Relaxed structures: CrSi2

One point defect at a time was put into CrSi2: Cr-on-Si antisite; Cr vacancy; H interstitial. The perfect cell has 27 atoms. Its lattice was held, and the atoms relaxed.

A neutral Cr-on-Si antisite in CrSi2 (I4/mmm), 27-atom cell, spin-polarized, relaxed in PBE (VASP):
{"group": "I4mm", "cell": {"a": 9.242, "c": 7.528}, "sites": [["Cr", "2a", 0, 0, 0.0053], ["Cr", "2a", 0, 0, 0.6659], ["Cr", "8c", 0.1688, 0.1688, 0.4969], ["Cr", "8d", 0, 0.3343, 0.0008], ["Si", "2a", 0, 0, 0.3389], ["Si", "8c", 0.1643, 0.1643, 0.8384], ["Si", "8c", 0.1672, 0.1672, 0.1644], ["Si", "8d", 0, 0.3301, 0.6618], ["Si", "8d", 0, 0.3354, 0.3352]]}

A neutral Cr vacancy in CrSi2 (I4/mmm), 27-atom cell, relaxed in PBE (VASP):
{"group": "I4/mmm", "cell": {"a": 9.242, "c": 7.528}, "sites": [["Cr", "8h", 0.166, 0.166, 0.5], ["Cr", "8i", 0, 0.334, 0], ["Si", "4e", 0, 0, 0.3411], ["Si", "16m", 0.1651, 0.1651, 0.1608], ["Si", "16n", 0, 0.3328, 0.3357]]}

A neutral H interstitial in CrSi2 (I4/mmm), 27-atom cell, relaxed in PBE (VASP):
{"group": "Imm2", "cell": {"a": 9.242, "b": 9.242, "c": 7.528}, "sites": [["Cr", "2a", 0, 0, 0.3311], ["Cr", "4c", 0.1659, 0.5, 0.832], ["Cr", "4d", 0, 0.3325, 0.333], ["Cr", "8e", 0.1668, 0.1663, 0.8315], ["H", "2b", 0, 0.5, 0.7295], ["Si", "2a", 0, 0, 0.6674], ["Si", "2a", 0, 0, 0.9951], ["Si", "4c", 0.1653, 0.5, 0.1695], ["Si", "4c", 0.167, 0.5, 0.4939], ["Si", "4d", 0, 0.3166, 0.6632], ["Si", "4d", 0, 0.3307, 0.997], ["Si", "8e", 0.1668, 0.1663, 0.1681], ["Si", "8e", 0.1699, 0.1649, 0.4929]]}
